Relaxed structures: Co3N

In Co3N, every Co atom was replaced by Cr, Cd or Re. Each began in the structure of Co3N, and the atoms and the lattice relaxed within its symmetry.

Co3N (P-6m2), spin-polarized, relaxed in r2SCAN-L (VASP):
{"group": "P-6m2", "cell": {"a": 2.594, "c": 6.484}, "sites": [["Co", "1a", 0, 0, 0], ["Co", "2h", "1/3", "2/3", 0.3127], ["N", "1b", 0, 0, 0.5]]}

Cr3N (P-6m2), spin-polarized, unstable to distortion according to a learned potential, relaxed in PBEsol (our DFT code):
{"group": "P-6m2", "cell": {"a": 2.589, "c": 6.709}, "sites": [["Cr", "1a", 0, 0, 0], ["Cr", "2h", "1/3", "2/3", 0.3105], ["N", "1b", 0, 0, 0.5]]}

Cr3N (P-6m2), spin-polarized, unstable to distortion according to a learned potential, relaxed in r2SCAN (our DFT code) (doubtful):
{"group": "P-6m2", "cell": {"a": 2.678, "c": 6.717}, "sites": [["Cr", "1a", 0, 0, 0], ["Cr", "2h", "1/3", "2/3", 0.3108], ["N", "1b", 0, 0, 0.5]]}

Cr3N (P-6m2), spin-polarized, unstable to distortion according to a learned potential, relaxed in r2SCAN-L (VASP) (doubtful):
{"group": "P-6m2", "cell": {"a": 2.611, "c": 6.753}, "sites": [["Cr", "1a", 0, 0, 0], ["Cr", "2h", "1/3", "2/3", 0.3096], ["N", "1b", 0, 0, 0.5]]}

Cr3N (P-6m2), spin-polarized, unstable to distortion according to a learned potential, relaxed in HISS (our DFT code) (doubtful):
{"group": "P-6m2", "cell": {"a": 2.829, "c": 7.151}, "sites": [["Cr", "1a", 0, 0, 0], ["Cr", "2h", "1/3", "2/3", 0.3306], ["N", "1b", 0, 0, 0.5]]}

Cd3N (P-6m2), unstable to distortion according to a learned potential, relaxed in PBEsol (our DFT code):
{"group": "P-6m2", "cell": {"a": 3.261, "c": 7.524}, "sites": [["Cd", "1a", 0, 0, 0], ["Cd", "2h", "1/3", "2/3", 0.3157], ["N", "1b", 0, 0, 0.5]]}

Cd3N (P-6m2), unstable to distortion according to a learned potential, relaxed in r2SCAN (our DFT code):
{"group": "P-6m2", "cell": {"a": 3.298, "c": 7.588}, "sites": [["Cd", "1a", 0, 0, 0], ["Cd", "2h", "1/3", "2/3", 0.318], ["N", "1b", 0, 0, 0.5]]}

Cd3N (P-6m2), unstable to distortion according to a learned potential, relaxed in r2SCAN-L (VASP):
{"group": "P-6m2", "cell": {"a": 3.326, "c": 7.681}, "sites": [["Cd", "1a", 0, 0, 0], ["Cd", "2h", "1/3", "2/3", 0.3182], ["N", "1b", 0, 0, 0.5]]}

Re3N (P-6m2), relaxed in r2SCAN-L (VASP):
{"group": "P-6m2", "cell": {"a": 2.826, "c": 7.165}, "sites": [["N", "1b", 0, 0, 0.5], ["Re", "1a", 0, 0, 0], ["Re", "2h", "1/3", "2/3", 0.3006]]}

Cr3N (P-6m2), held on the lattice of Co3N, relaxed in PBEsol (our DFT code):
{"group": "P-6m2", "cell": {"a": 2.57, "c": 6.408}, "sites": [["Cr", "1a", 0, 0, 0], ["Cr", "2h", "1/3", "2/3", 0.3046], ["N", "1b", 0, 0, 0.5]]}

Cr3N (P-6m2), held on the lattice of Co3N, relaxed in r2SCAN (our DFT code):
{"group": "P-6m2", "cell": {"a": 2.583, "c": 6.47}, "sites": [["Cr", "1a", 0, 0, 0], ["Cr", "2h", "1/3", "2/3", 0.3047], ["N", "1b", 0, 0, 0.5]]}

Cr3N (P-6m2), held on the lattice of Co3N, relaxed in r2SCAN-L (VASP):
{"group": "P-6m2", "cell": {"a": 2.594, "c": 6.484}, "sites": [["Cr", "1a", 0, 0, 0], ["Cr", "2h", "1/3", "2/3", 0.303], ["N", "1b", 0, 0, 0.5]]}
